Computed properties of Nb4Se2Te3S3 (P1)

This crystal was built from Mo2SeTe3 (Pm) by replacing Mo by Nb, then replacing 50% of the Te by S in an ordered pattern.

VASP relaxed the cell in r2SCAN+D3(BJ), with PBE PAW potentials (S, Se, Nb_sv, Te), a 450 eV cutoff, Gaussian smearing of 0.1 eV. That geometry also served for the hybrid HSE06+D3(BJ) (VASP). A copy was also relaxed with rev-vdW-DF2 (Quantum ESPRESSO).

Computing times, on virtual CPUs of a shared Intel Xeon server
Method | k-points | One run
r2SCAN+D3(BJ) (VASP) | 5×5×5 | not given
r2SCAN+D3(BJ) (GPAW) | 5×5×5 | 6.8 min on 8 CPUs
rev-vdW-DF2 (Quantum ESPRESSO) | 5×5×5 | not given
MS0 (VASP) | 5×5×5 | not given
HSE06+D3(BJ) (VASP) | 6×6×6 | not given
One run is the wall time to compute the 12-atom cell from scratch, at fixed geometry with those k-points, plus any analysis of its bands, orbitals and charges, which differs between methods. HSE06+D3(BJ) (VASP) takes its exact exchange from every second k-point along each axis.

The formation energy's elemental references include the S8 molecule. HSE06+D3(BJ) tends to make a metal's bands too wide and its moments too large, so a GGA is often nearer to measurement. The density of states is a broadened average over interpolated bands, and can be 20% or more from the value at the Fermi level itself.

The crystal is triclinic, P1 (No. 1), with a = 6.997 Å, b = 7.002 Å, c = 7.232 Å, α = 78.1°, β = 63.3°, γ = 60.4°. Its sites are Se (0.177, 0.905, 0.241), (0.690, 0.909, 0.233); Nb (0.979, 0.082, 0.980), (0.466, 0.056, 0.988), (0.957, 0.563, 0.984), (0.492, 0.579, 0.982); Te (0.280, 0.727, 0.693), (0.170, 0.412, 0.272), (0.773, 0.231, 0.692); S (0.754, 0.739, 0.750), (0.695, 0.401, 0.214), (0.253, 0.235, 0.757).

Formation energy (eV/atom): r2SCAN+D3(BJ) gives −0.893, rev-vdW-DF2 gives −0.812
Volume per atom (Å³): r2SCAN+D3(BJ) gives 22.93, rev-vdW-DF2 gives 22.75
Density of states within 0.4 eV of E_F (states/eV per atom): r2SCAN+D3(BJ) gives 0.53, HSE06+D3(BJ) gives 0.41, rev-vdW-DF2 gives 0.57

It has no band gap in r2SCAN+D3(BJ), and the states at the Fermi level are mainly Nb d. It has none in HSE06+D3(BJ) either.